Relaxed structures: In2Al5As6Sb

Biaxial strain was applied to In2Al5As6Sb in the (0001) plane. Positive strain is tensile. Indices refer to the conventional cell of the ordered crystal (R3m). The atoms and the rest of the lattice relaxed, so that the only stress is the imposed one.

In2Al5As6Sb (R3m), -0.75% biaxial strain in the (0001) plane, relaxed in r2SCAN:
{"group": "R3m", "cell": {"a": 4.107, "c": 71.724}, "sites": [["Al", "3a", 0, 0, 0.0001], ["Al", "3a", 0, 0, 0.1411], ["Al", "3a", 0, 0, 0.2882], ["Al", "3a", 0, 0, 0.5763], ["Al", "3a", 0, 0, 0.712], ["As", "3a", 0, 0, 0.107], ["As", "3a", 0, 0, 0.2538], ["As", "3a", 0, 0, 0.3894], ["As", "3a", 0, 0, 0.6776], ["As", "3a", 0, 0, 0.8183], ["As", "3a", 0, 0, 0.9657], ["In", "3a", 0, 0, 0.4262], ["In", "3a", 0, 0, 0.8549], ["Sb", "3a", 0, 0, 0.5395]]}

In2Al5As6Sb (R3m), -0.75% biaxial strain in the (0001) plane, relaxed in PBEsol:
{"group": "R3m", "cell": {"a": 4.099, "c": 71.667}, "sites": [["Al", "3a", 0, 0, 0.288], ["Al", "3a", 0, 0, 0.4234], ["Al", "3a", 0, 0, 0.7116], ["Al", "3a", 0, 0, 0.8591], ["Al", "3a", 0, 0, 0.9998], ["As", "3a", 0, 0, 0.0342], ["As", "3a", 0, 0, 0.1818], ["As", "3a", 0, 0, 0.3224], ["As", "3a", 0, 0, 0.6106], ["As", "3a", 0, 0, 0.7461], ["As", "3a", 0, 0, 0.8932], ["In", "3a", 0, 0, 0.1454], ["In", "3a", 0, 0, 0.574], ["Sb", "3a", 0, 0, 0.4604]]}

In2Al5As6Sb (R3m), -0.75% biaxial strain in the (0001) plane, relaxed in r2SCAN+D3(BJ):
{"group": "R3m", "cell": {"a": 4.087, "c": 71.405}, "sites": [["Al", "3a", 0, 0, 0.0001], ["Al", "3a", 0, 0, 0.1411], ["Al", "3a", 0, 0, 0.2882], ["Al", "3a", 0, 0, 0.5763], ["Al", "3a", 0, 0, 0.712], ["As", "3a", 0, 0, 0.107], ["As", "3a", 0, 0, 0.2538], ["As", "3a", 0, 0, 0.3893], ["As", "3a", 0, 0, 0.6776], ["As", "3a", 0, 0, 0.8183], ["As", "3a", 0, 0, 0.9657], ["In", "3a", 0, 0, 0.4261], ["In", "3a", 0, 0, 0.8548], ["Sb", "3a", 0, 0, 0.5396]]}

In2Al5As6Sb (R3m), -1.5% biaxial strain in the (0001) plane, relaxed in r2SCAN:
{"group": "R3m", "cell": {"a": 4.076, "c": 72.004}, "sites": [["Al", "3a", 0, 0, 0.141], ["Al", "3a", 0, 0, 0.2881], ["Al", "3a", 0, 0, 0.5763], ["Al", "3a", 0, 0, 0.7119], ["Al", "3a", 0, 0, 0], ["As", "3a", 0, 0, 0.107], ["As", "3a", 0, 0, 0.2539], ["As", "3a", 0, 0, 0.3894], ["As", "3a", 0, 0, 0.6777], ["As", "3a", 0, 0, 0.8184], ["As", "3a", 0, 0, 0.9658], ["In", "3a", 0, 0, 0.426], ["In", "3a", 0, 0, 0.8548], ["Sb", "3a", 0, 0, 0.5396]]}

In2Al5As6Sb (R3m), -1.5% biaxial strain in the (0001) plane, relaxed in PBEsol:
{"group": "R3m", "cell": {"a": 4.068, "c": 71.979}, "sites": [["Al", "3a", 0, 0, 0.2881], ["Al", "3a", 0, 0, 0.4235], ["Al", "3a", 0, 0, 0.7117], ["Al", "3a", 0, 0, 0.8592], ["Al", "3a", 0, 0, 0.9999], ["As", "3a", 0, 0, 0.0341], ["As", "3a", 0, 0, 0.1817], ["As", "3a", 0, 0, 0.3223], ["As", "3a", 0, 0, 0.6106], ["As", "3a", 0, 0, 0.746], ["As", "3a", 0, 0, 0.8931], ["In", "3a", 0, 0, 0.1455], ["In", "3a", 0, 0, 0.5741], ["Sb", "3a", 0, 0, 0.4603]]}

In2Al5As6Sb (R3m), -1.5% biaxial strain in the (0001) plane, relaxed in r2SCAN+D3(BJ):
{"group": "R3m", "cell": {"a": 4.057, "c": 71.703}, "sites": [["Al", "3a", 0, 0, 0.2881], ["Al", "3a", 0, 0, 0.4236], ["Al", "3a", 0, 0, 0.7118], ["Al", "3a", 0, 0, 0.8591], ["Al", "3a", 0, 0, 0], ["As", "3a", 0, 0, 0.0342], ["As", "3a", 0, 0, 0.1817], ["As", "3a", 0, 0, 0.3223], ["As", "3a", 0, 0, 0.6106], ["As", "3a", 0, 0, 0.746], ["As", "3a", 0, 0, 0.893], ["In", "3a", 0, 0, 0.1453], ["In", "3a", 0, 0, 0.5741], ["Sb", "3a", 0, 0, 0.4603]]}

In2Al5As6Sb (R3m), -2.25% biaxial strain in the (0001) plane, relaxed in r2SCAN:
{"group": "R3m", "cell": {"a": 4.045, "c": 72.344}, "sites": [["Al", "3a", 0, 0, 0.1408], ["Al", "3a", 0, 0, 0.2882], ["Al", "3a", 0, 0, 0.5764], ["Al", "3a", 0, 0, 0.7118], ["Al", "3a", 0, 0, 0], ["As", "3a", 0, 0, 0.1071], ["As", "3a", 0, 0, 0.2541], ["As", "3a", 0, 0, 0.3894], ["As", "3a", 0, 0, 0.6778], ["As", "3a", 0, 0, 0.8184], ["As", "3a", 0, 0, 0.966], ["In", "3a", 0, 0, 0.4258], ["In", "3a", 0, 0, 0.8545], ["Sb", "3a", 0, 0, 0.5399]]}

In2Al5As6Sb (R3m), -2.25% biaxial strain in the (0001) plane, relaxed in PBEsol:
{"group": "R3m", "cell": {"a": 4.037, "c": 72.284}, "sites": [["Al", "3a", 0, 0, 0], ["Al", "3a", 0, 0, 0.1407], ["Al", "3a", 0, 0, 0.2882], ["Al", "3a", 0, 0, 0.5764], ["Al", "3a", 0, 0, 0.7118], ["As", "3a", 0, 0, 0.107], ["As", "3a", 0, 0, 0.2541], ["As", "3a", 0, 0, 0.3895], ["As", "3a", 0, 0, 0.6778], ["As", "3a", 0, 0, 0.8184], ["As", "3a", 0, 0, 0.966], ["In", "3a", 0, 0, 0.4258], ["In", "3a", 0, 0, 0.8544], ["Sb", "3a", 0, 0, 0.5399]]}

In2Al5As6Sb (R3m), -2.25% biaxial strain in the (0001) plane, relaxed in r2SCAN+D3(BJ):
{"group": "R3m", "cell": {"a": 4.026, "c": 72.056}, "sites": [["Al", "3a", 0, 0, 0], ["Al", "3a", 0, 0, 0.2883], ["Al", "3a", 0, 0, 0.4235], ["Al", "3a", 0, 0, 0.7118], ["Al", "3a", 0, 0, 0.8593], ["As", "3a", 0, 0, 0.034], ["As", "3a", 0, 0, 0.1817], ["As", "3a", 0, 0, 0.3222], ["As", "3a", 0, 0, 0.6106], ["As", "3a", 0, 0, 0.7458], ["As", "3a", 0, 0, 0.8929], ["In", "3a", 0, 0, 0.1456], ["In", "3a", 0, 0, 0.5743], ["Sb", "3a", 0, 0, 0.46]]}

In2Al5As6Sb (R3m), -2.25% biaxial strain in the (0001) plane, other dimensions held, relaxed in r2SCAN:
{"group": "R3m", "cell": {"a": 4.045, "c": 71.449}, "sites": [["Al", "3a", 0, 0, 0], ["Al", "3a", 0, 0, 0.1409], ["Al", "3a", 0, 0, 0.2882], ["Al", "3a", 0, 0, 0.5764], ["Al", "3a", 0, 0, 0.7119], ["As", "3a", 0, 0, 0.107], ["As", "3a", 0, 0, 0.254], ["As", "3a", 0, 0, 0.3893], ["As", "3a", 0, 0, 0.6777], ["As", "3a", 0, 0, 0.8183], ["As", "3a", 0, 0, 0.9659], ["In", "3a", 0, 0, 0.4259], ["In", "3a", 0, 0, 0.8546], ["Sb", "3a", 0, 0, 0.5398]]}

In2Al5As6Sb (R3m), -2.25% biaxial strain in the (0001) plane, other dimensions held, relaxed in PBEsol:
{"group": "R3m", "cell": {"a": 4.037, "c": 71.336}, "sites": [["Al", "3a", 0, 0, 0.0001], ["Al", "3a", 0, 0, 0.1408], ["Al", "3a", 0, 0, 0.2883], ["Al", "3a", 0, 0, 0.5766], ["Al", "3a", 0, 0, 0.7119], ["As", "3a", 0, 0, 0.1069], ["As", "3a", 0, 0, 0.254], ["As", "3a", 0, 0, 0.3894], ["As", "3a", 0, 0, 0.6777], ["As", "3a", 0, 0, 0.8182], ["As", "3a", 0, 0, 0.9659], ["In", "3a", 0, 0, 0.4258], ["In", "3a", 0, 0, 0.8545], ["Sb", "3a", 0, 0, 0.5398]]}

In2Al5As6Sb (R3m), -2.25% biaxial strain in the (0001) plane, other dimensions held, relaxed in r2SCAN+D3(BJ):
{"group": "R3m", "cell": {"a": 4.026, "c": 71.121}, "sites": [["Al", "3a", 0, 0, 0.2882], ["Al", "3a", 0, 0, 0.4234], ["Al", "3a", 0, 0, 0.7117], ["Al", "3a", 0, 0, 0.8591], ["Al", "3a", 0, 0, 0.9999], ["As", "3a", 0, 0, 0.0341], ["As", "3a", 0, 0, 0.1818], ["As", "3a", 0, 0, 0.3223], ["As", "3a", 0, 0, 0.6107], ["As", "3a", 0, 0, 0.7459], ["As", "3a", 0, 0, 0.893], ["In", "3a", 0, 0, 0.1455], ["In", "3a", 0, 0, 0.5742], ["Sb", "3a", 0, 0, 0.4601]]}
